Crystal record: PdAgAuSe (Amm2)

This crystal was built from PdAg2S (Cmcm) by replacing S by Se, then making a 1 + 1 superlattice of Ag and Au (001) planes.

VASP relaxed the cell in r2SCAN, with PBE PAW potentials (Se, Pd, Ag, Au), a 450 eV cutoff, Gaussian smearing of 0.1 eV. That geometry also served for the hybrid HSE06 (VASP). A copy was also relaxed with PBEsol (VASP) and the machine-learned potential PET-OMAD-S.

Computing times, on virtual CPUs of a shared Intel Xeon server
Method | k-points | One run
r2SCAN (VASP) | 8×8×7 | not given
r2SCAN (GPAW) | 8×8×7 | 4.8 min on 8 CPUs
PBEsol (VASP) | 8×8×7 | not given
TPSS (VASP) | 8×8×7 | not given
SCAN+rVV10 (VASP) | 8×8×7 | not given
HSE06 (VASP) | 8×8×6 | not given
PET-OMAD-S | n/a | under 1 s on 1 CPU
One run is the wall time to compute the 8-atom cell from scratch, at fixed geometry with those k-points, plus any analysis of its bands, orbitals and charges, which differs between methods. HSE06 (VASP) takes its exact exchange from every second k-point along each axis.

The cell's proportions changed by 23% as it relaxed. HSE06 tends to make a metal's bands too wide and its moments too large, so a GGA is often nearer to measurement. The density of states is a broadened average over interpolated bands, and can be 20% or more from the value at the Fermi level itself.

The crystal is orthorhombic (Amm2). Its primitive cell in extended XYZ format, in Å:
8
Lattice="5.2385 -0.4868 0 -1.8645 4.9196 0 0 0 5.958" pbc="T T T"
Se 1.163 1.527 1.489
Se 2.204 2.896 4.468
Pd 3.355 4.408 0.012
Pd 3.355 4.408 2.967
Au 0.932 4.366 1.489
Au 3.96 2.061 1.489
Ag 2.421 0.13 4.468
Ag -0.52 2.368 4.468

Property | Method and value
Formation energy (eV/atom) | r2SCAN gives −0.077, PBEsol gives −0.049, PET-OMAD-S gives −0.041
Volume per atom (Å³) | r2SCAN gives 18.52, PBEsol gives 17.54, PET-OMAD-S gives 17.62
Density of states within 0.4 eV of E_F (states/eV per atom) | r2SCAN gives 0.27, HSE06 gives 0.19, PBEsol gives 0.30

It has no band gap in r2SCAN. It has none in HSE06 either.

At 0 K, PET-OMAD-S finds a vibration that is very soft or unstable.